Relaxed structures: CsLi2YBr6

In CsLi2YBr6, one Li atom in 6 (site 2 of 2) was replaced by Zn or Cd. All runs used one cell of 30 atoms, in which the atoms and the lattice relaxed.

CsLi2YBr6 (P1), relaxed in HSE06:
30
Lattice="5.2754 -3.6871 -7.0615 -5.7175 3.2297 -7.0676 11.2315 6.9156 0.0008" pbc="T T T"
Br 6.06 5.004 -11.894
Li 8.072 3.497 -11.808
Br -0.128 1.24 -10.839
Br 7.28 1.24 -10.837
Br 2.479 4.564 -10.432
Br 9.888 4.564 -10.43
Y 1.013 -1.088 -9.592
Y 4.837 5.828 -9.594
Li -1.906 1.286 -8.968
Li 5.502 1.286 -8.965
Br 3.181 0.369 -8.737
Br 7.004 7.285 -8.738
Br -1.886 3.645 -8.062
Br 5.522 3.644 -8.06
Br 12.93 3.644 -8.057
Br -0.464 -0.082 -7.309
Br 6.944 -0.083 -7.307
Br 3.359 6.834 -7.31
Cs 5.274 -3.679 -7.058
Cs 1.689 3.237 -7.061
Cs 9.097 3.237 -7.059
Br -3.039 1.775 -4.831
Br 4.369 1.775 -4.829
Li 6.382 0.268 -4.743
Li 10.205 7.184 -4.744
Br 9.413 4.927 -3.773
Br 0.789 1.335 -3.367
Y 3.146 2.599 -2.528
Li 7.635 4.972 -1.902
Br 5.313 4.056 -1.673

CsLi2YBr6 (P1), relaxed in PBEsol:
30
Lattice="5.2438 -3.6173 -6.959 -5.6196 3.1446 -6.9048 11.1411 6.8274 -0.0388" pbc="T T T"
Br 6.028 4.906 -11.727
Li 8.059 3.458 -11.632
Br -0.067 1.214 -10.663
Br 7.268 1.236 -10.694
Br 2.486 4.511 -10.214
Br 9.821 4.533 -10.245
Y 1.052 -1.087 -9.412
Y 4.858 5.718 -9.42
Li 5.497 1.245 -8.857
Li -1.838 1.223 -8.826
Br 3.2 0.349 -8.551
Br 7.006 7.155 -8.559
Br -1.814 3.535 -7.854
Br 5.521 3.557 -7.885
Br 12.856 3.579 -7.916
Br -0.402 -0.09 -7.152
Br 6.933 -0.068 -7.183
Br 3.404 6.716 -7.16
Cs 9.053 3.199 -6.98
Cs 1.718 3.177 -6.949
Br -3.022 1.718 -4.76
Br 4.312 1.74 -4.791
Li 6.344 0.292 -4.696
Li 10.15 7.097 -4.704
Br 9.359 4.875 -3.766
Br 0.771 1.345 -3.279
Y 3.143 2.552 -2.484
Li 7.588 4.884 -1.929
Br 5.291 3.988 -1.623
Cs 0.003 0.011 -0.013

CsLi2YBr6 (P1), relaxed in r2SCAN:
30
Lattice="5.292 -3.6674 -7.0267 -5.6893 3.2012 -6.9923 11.2383 6.8969 -0.0301" pbc="T T T"
Li 8.111 3.496 -11.757
Br 6.076 4.968 -11.843
Br -0.074 1.251 -10.754
Br 7.333 1.26 -10.776
Br 2.499 4.564 -10.363
Br 9.906 4.574 -10.384
Y 1.048 -1.091 -9.52
Y 4.88 5.796 -9.528
Li -1.87 1.261 -8.902
Li 5.536 1.271 -8.923
Br 3.233 0.337 -8.656
Br 7.065 7.225 -8.665
Br -1.867 3.601 -7.965
Br 5.539 3.61 -7.987
Br 12.946 3.62 -8.008
Br 6.986 -0.079 -7.253
Br -0.421 -0.088 -7.232
Br 3.411 6.8 -7.24
Cs 5.28 -3.656 -7.035
Cs 1.705 3.222 -7.022
Cs 9.111 3.232 -7.044
Br -3.048 1.748 -4.807
Br 4.359 1.757 -4.829
Li 10.225 7.173 -4.752
Li 6.393 0.285 -4.743
Br 9.447 4.937 -3.771
Br 0.782 1.354 -3.349
Y 3.162 2.586 -2.514
Li 7.651 4.948 -1.918
Br 5.348 4.014 -1.651

Zn substituting for Li (site 2 of 2) in CsLi2YBr6 (P1), 1 in 6, spin-polarized, relaxed in HSE06:
30
Lattice="5.1177 -3.7281 -7.2526 -5.721 3.1764 -7.3445 11.1108 6.9624 0.1821" pbc="T T T"
Br 5.756 4.956 -12.058
Li 7.829 3.483 -12.047
Br -0.468 1.039 -11.237
Br 9.61 4.398 -10.495
Br 2.193 4.679 -10.216
Y 11.928 5.771 -9.766
Y 4.688 5.842 -9.69
Li 5.305 1.296 -9.379
Br 2.935 0.455 -9.32
Li -1.967 1.271 -9.188
Br 6.865 7.271 -8.849
Br -1.866 3.646 -8.398
Br 5.395 3.584 -8.274
Br 12.721 3.672 -8.161
Br 6.577 -0.22 -7.785
Br 10.566 6.807 -7.402
Br 3.3 6.944 -7.386
Cs 1.623 2.986 -7.072
Cs 8.883 3.265 -7.041
Br -3.074 1.712 -5.012
Br 4.512 1.839 -4.898
Zn 6.542 0.158 -4.72
Li 10.048 7.167 -4.712
Br 1.947 4.882 -3.993
Br 9.262 4.938 -3.689
Br 0.913 1.163 -3.649
Y 3.11 2.622 -2.631
Li 7.521 5.005 -1.763
Br 5.143 4.204 -1.661
Cs 0.059 0.048 -0.07

Zn substituting for Li (site 2 of 2) in CsLi2YBr6 (P1), 1 in 6, spin-polarized, relaxed in PBEsol:
30
Lattice="5.1235 -3.6546 -7.0727 -5.6244 3.0918 -7.0765 11.0659 6.881 0.1058" pbc="T T T"
Br 5.763 4.838 -11.794
Li 7.866 3.459 -11.742
Br -0.326 1.039 -10.95
Br 9.593 4.413 -10.217
Br 2.227 4.712 -9.998
Y 11.957 5.683 -9.544
Y 4.76 5.734 -9.434
Li 5.348 1.242 -9.143
Br 3.019 0.386 -9.007
Li -1.885 1.205 -8.952
Br 6.952 7.07 -8.538
Br -1.778 3.525 -8.052
Br 5.38 3.483 -8.009
Br 12.688 3.592 -7.945
Br 6.628 -0.202 -7.475
Br -0.439 -0.139 -7.324
Br 3.398 6.811 -7.146
Cs 1.698 2.962 -6.925
Cs 8.857 3.286 -6.888
Br 4.454 1.777 -4.804
Br 7.977 8.508 -4.796
Zn 6.518 0.192 -4.682
Li 10.061 7.134 -4.688
Br 1.997 4.817 -3.875
Br 9.319 4.945 -3.64
Br 0.901 1.21 -3.499
Y 3.141 2.58 -2.529
Li 7.513 4.885 -1.797
Br 5.14 4.152 -1.555
Cs 0.044 0.021 -0.133

Zn substituting for Li (site 2 of 2) in CsLi2YBr6 (P1), 1 in 6, spin-polarized, relaxed in r2SCAN:
30
Lattice="5.0081 -3.7525 -7.1816 -5.7412 3.1389 -7.3434 10.9938 6.9093 0.3163" pbc="T T T"
Br 5.538 4.841 -11.961
Li 7.631 3.409 -11.892
Br -0.538 1.056 -11.207
Br 9.358 4.365 -10.313
Br 2.005 4.611 -10.066
Y 11.707 5.695 -9.599
Y 4.52 5.756 -9.582
Br 2.825 0.455 -9.349
Li 5.185 1.239 -9.28
Li -2.021 1.266 -9.14
Br 6.714 7.179 -8.768
Br -1.908 3.603 -8.29
Br 5.233 3.506 -8.153
Br 12.515 3.62 -7.971
Br 6.387 -0.302 -7.667
Br 3.172 6.865 -7.261
Br 10.375 6.727 -7.222
Cs 1.565 2.879 -6.963
Cs 8.647 3.176 -6.851
Br -3.105 1.671 -5.053
Br 4.499 1.751 -4.813
Zn 6.547 0.113 -4.636
Li 9.916 7.093 -4.583
Br 1.924 4.825 -3.95
Br 0.881 1.101 -3.592
Br 9.12 4.888 -3.574
Y 3.072 2.577 -2.564
Br 5.058 4.211 -1.588
Li 7.424 4.985 -1.628
Cs 0.041 0.002 -0.037

Cd substituting for Li (site 2 of 2) in CsLi2YBr6 (P1), 1 in 6, spin-polarized, relaxed in HSE06:
30
Lattice="5.0515 -3.739 -7.2538 -5.6903 3.1343 -7.345 11.1086 7.0842 0.2289" pbc="T T T"
Li 7.79 3.526 -11.977
Br 5.761 5.057 -11.998
Br -0.711 0.848 -11.322
Br 9.587 4.34 -10.392
Br 2.182 4.892 -10.16
Y 11.848 5.84 -9.765
Br 2.78 0.607 -9.61
Y 4.709 5.907 -9.61
Li 5.202 1.303 -9.421
Li -1.981 1.244 -9.161
Br 6.939 7.187 -8.653
Br -1.831 3.626 -8.407
Br 5.341 3.571 -8.277
Br 12.697 3.789 -8.131
Br 6.38 -0.289 -7.826
Br -0.493 -0.152 -7.593
Br 3.326 7.016 -7.301
Cs 1.686 3.006 -7.067
Cs 8.806 3.467 -6.916
Br -3.084 1.649 -5.05
Br 4.566 1.946 -4.855
Cd 6.722 -0.062 -4.734
Li 10.089 7.305 -4.677
Br 1.95 4.92 -3.98
Br 0.967 1.175 -3.694
Br 9.344 5.113 -3.556
Y 3.132 2.67 -2.626
Li 7.473 5.083 -1.685
Br 5.061 4.289 -1.492
Cs 0.063 -0.031 -0.168

Cd substituting for Li (site 2 of 2) in CsLi2YBr6 (P1), 1 in 6, spin-polarized, relaxed in PBEsol:
30
Lattice="5.0401 -3.6743 -7.0986 -5.5573 3.0138 -7.069 11.0261 7.0019 0.1616" pbc="T T T"
Li 7.827 3.476 -11.67
Br 5.802 4.954 -11.731
Br -0.731 0.723 -11.094
Br 9.59 4.199 -10.073
Br 2.238 4.918 -9.962
Br 2.736 0.72 -9.572
Y 11.821 5.733 -9.581
Y 4.795 5.758 -9.339
Li 5.183 1.184 -9.207
Li -1.889 1.146 -8.905
Br 7.057 6.878 -8.297
Br -1.705 3.471 -8.057
Br 5.309 3.41 -8.033
Br 12.71 3.741 -7.94
Br 6.387 -0.314 -7.545
Br -0.327 -0.148 -7.352
Br 3.438 6.833 -7.045
Cs 1.777 2.989 -6.905
Cs 8.711 3.454 -6.699
Li -0.935 0.258 -4.833
Br 7.949 8.533 -4.78
Br 4.533 1.878 -4.729
Cd 6.659 -0.139 -4.554
Br 1.976 4.851 -3.853
Br 0.966 1.229 -3.569
Br 9.42 5.139 -3.466
Y 3.158 2.645 -2.511
Li 7.454 4.991 -1.7
Br 5.05 4.241 -1.349
Cs 11.133 6.91 -0.117

Cd substituting for Li (site 2 of 2) in CsLi2YBr6 (P1), 1 in 6, spin-polarized, relaxed in r2SCAN:
30
Lattice="4.9606 -3.7522 -7.1823 -5.6881 3.0842 -7.3108 11.016 7.052 0.3307" pbc="T T T"
Br 5.628 4.99 -11.896
Li 7.643 3.459 -11.818
Br -0.782 0.856 -11.265
Br 9.392 4.304 -10.212
Br 2.067 4.828 -10.054
Br 2.687 0.616 -9.622
Y 11.667 5.789 -9.607
Y 4.602 5.831 -9.493
Li 5.097 1.242 -9.318
Li -2.021 1.237 -9.084
Br 6.844 7.081 -8.512
Br -1.847 3.579 -8.263
Br 5.228 3.49 -8.166
Br 12.531 3.757 -7.957
Br 6.228 -0.353 -7.702
Br -0.532 -0.17 -7.52
Br 3.23 6.917 -7.175
Cs 1.65 2.933 -6.976
Cs 8.612 3.414 -6.726
Br -3.107 1.613 -5.065
Br 4.557 1.856 -4.773
Cd 6.772 -0.141 -4.679
Li 9.993 7.266 -4.571
Br 1.93 4.868 -3.933
Br 0.942 1.124 -3.627
Br 9.251 5.102 -3.445
Y 3.11 2.631 -2.565
Li 7.39 5.076 -1.581
Br 4.993 4.292 -1.412
Cs 11.056 6.983 0.188
